Relaxed structures: InGa7P8

In InGa7P8, every P atom was replaced by As or Sb. Each began in the structure of InGa7P8, and the atoms and the lattice relaxed within its symmetry.

InGa7P8 (R3m), relaxed in r2SCAN:
{"group": "R3m", "cell": {"a": 3.892, "c": 76.494}, "sites": [["Ga", "3a", 0, 0, 0], ["Ga", "3a", 0, 0, 0.1229], ["Ga", "3a", 0, 0, 0.2514], ["Ga", "3a", 0, 0, 0.3743], ["Ga", "3a", 0, 0, 0.6257], ["Ga", "3a", 0, 0, 0.7486], ["Ga", "3a", 0, 0, 0.8771], ["In", "3a", 0, 0, 0.5003], ["P", "3a", 0, 0, 0.0309], ["P", "3a", 0, 0, 0.1536], ["P", "3a", 0, 0, 0.2823], ["P", "3a", 0, 0, 0.4052], ["P", "3a", 0, 0, 0.5336], ["P", "3a", 0, 0, 0.6566], ["P", "3a", 0, 0, 0.7795], ["P", "3a", 0, 0, 0.908]]}

InGa7P8 (R3m), relaxed in PBEsol:
{"group": "R3m", "cell": {"a": 3.882, "c": 76.275}, "sites": [["Ga", "3a", 0, 0, 0.123], ["Ga", "3a", 0, 0, 0.2514], ["Ga", "3a", 0, 0, 0.3743], ["Ga", "3a", 0, 0, 0.6257], ["Ga", "3a", 0, 0, 0.7486], ["Ga", "3a", 0, 0, 0.8771], ["Ga", "3a", 0, 0, 0], ["In", "3a", 0, 0, 0.4996], ["P", "3a", 0, 0, 0.0921], ["P", "3a", 0, 0, 0.2205], ["P", "3a", 0, 0, 0.3434], ["P", "3a", 0, 0, 0.4664], ["P", "3a", 0, 0, 0.5948], ["P", "3a", 0, 0, 0.7177], ["P", "3a", 0, 0, 0.8464], ["P", "3a", 0, 0, 0.9691]]}

InGa7As8 (R3m), relaxed in r2SCAN:
{"group": "R3m", "cell": {"a": 4.045, "c": 79.436}, "sites": [["As", "3a", 0, 0, 0.0921], ["As", "3a", 0, 0, 0.2204], ["As", "3a", 0, 0, 0.3434], ["As", "3a", 0, 0, 0.4665], ["As", "3a", 0, 0, 0.5947], ["As", "3a", 0, 0, 0.7178], ["As", "3a", 0, 0, 0.8462], ["As", "3a", 0, 0, 0.9691], ["Ga", "3a", 0, 0, 0.1231], ["Ga", "3a", 0, 0, 0.2513], ["Ga", "3a", 0, 0, 0.3743], ["Ga", "3a", 0, 0, 0.6256], ["Ga", "3a", 0, 0, 0.7487], ["Ga", "3a", 0, 0, 0.8769], ["Ga", "3a", 0, 0, 0], ["In", "3a", 0, 0, 0.4997]]}

InGa7As8 (R3m), relaxed in PBEsol:
{"group": "R3m", "cell": {"a": 4.039, "c": 79.295}, "sites": [["As", "3a", 0, 0, 0.0309], ["As", "3a", 0, 0, 0.1538], ["As", "3a", 0, 0, 0.2822], ["As", "3a", 0, 0, 0.4053], ["As", "3a", 0, 0, 0.5334], ["As", "3a", 0, 0, 0.6566], ["As", "3a", 0, 0, 0.7797], ["As", "3a", 0, 0, 0.9078], ["Ga", "3a", 0, 0, 0.1231], ["Ga", "3a", 0, 0, 0.2513], ["Ga", "3a", 0, 0, 0.3744], ["Ga", "3a", 0, 0, 0.6256], ["Ga", "3a", 0, 0, 0.7487], ["Ga", "3a", 0, 0, 0.8769], ["Ga", "3a", 0, 0, 0], ["In", "3a", 0, 0, 0.5003]]}

InGa7Sb8 (R3m), relaxed in PBEsol:
{"group": "R3m", "cell": {"a": 4.358, "c": 85.452}, "sites": [["Ga", "3a", 0, 0, 0.1232], ["Ga", "3a", 0, 0, 0.2511], ["Ga", "3a", 0, 0, 0.3744], ["Ga", "3a", 0, 0, 0.6255], ["Ga", "3a", 0, 0, 0.7488], ["Ga", "3a", 0, 0, 0.8767], ["Ga", "3a", 0, 0, 0], ["In", "3a", 0, 0, 0.5003], ["Sb", "3a", 0, 0, 0.031], ["Sb", "3a", 0, 0, 0.1541], ["Sb", "3a", 0, 0, 0.2821], ["Sb", "3a", 0, 0, 0.4054], ["Sb", "3a", 0, 0, 0.5332], ["Sb", "3a", 0, 0, 0.6565], ["Sb", "3a", 0, 0, 0.7798], ["Sb", "3a", 0, 0, 0.9077]]}

InGa7As8 (R3m), held on the lattice of InGa7P8, relaxed in r2SCAN:
{"group": "R3m", "cell": {"a": 3.892, "c": 76.495}, "sites": [["As", "3a", 0, 0, 0.092], ["As", "3a", 0, 0, 0.2205], ["As", "3a", 0, 0, 0.3434], ["As", "3a", 0, 0, 0.4663], ["As", "3a", 0, 0, 0.5948], ["As", "3a", 0, 0, 0.7177], ["As", "3a", 0, 0, 0.8465], ["As", "3a", 0, 0, 0.9691], ["Ga", "3a", 0, 0, 0], ["Ga", "3a", 0, 0, 0.1229], ["Ga", "3a", 0, 0, 0.2514], ["Ga", "3a", 0, 0, 0.3743], ["Ga", "3a", 0, 0, 0.6257], ["Ga", "3a", 0, 0, 0.7486], ["Ga", "3a", 0, 0, 0.8772], ["In", "3a", 0, 0, 0.4994]]}

InGa7As8 (R3m), held on the lattice of InGa7P8, relaxed in PBEsol:
{"group": "R3m", "cell": {"a": 3.882, "c": 76.275}, "sites": [["As", "3a", 0, 0, 0.092], ["As", "3a", 0, 0, 0.2205], ["As", "3a", 0, 0, 0.3434], ["As", "3a", 0, 0, 0.4663], ["As", "3a", 0, 0, 0.5948], ["As", "3a", 0, 0, 0.7177], ["As", "3a", 0, 0, 0.8464], ["As", "3a", 0, 0, 0.9691], ["Ga", "3a", 0, 0, 0], ["Ga", "3a", 0, 0, 0.123], ["Ga", "3a", 0, 0, 0.2514], ["Ga", "3a", 0, 0, 0.3743], ["Ga", "3a", 0, 0, 0.6257], ["Ga", "3a", 0, 0, 0.7486], ["Ga", "3a", 0, 0, 0.8772], ["In", "3a", 0, 0, 0.4993]]}
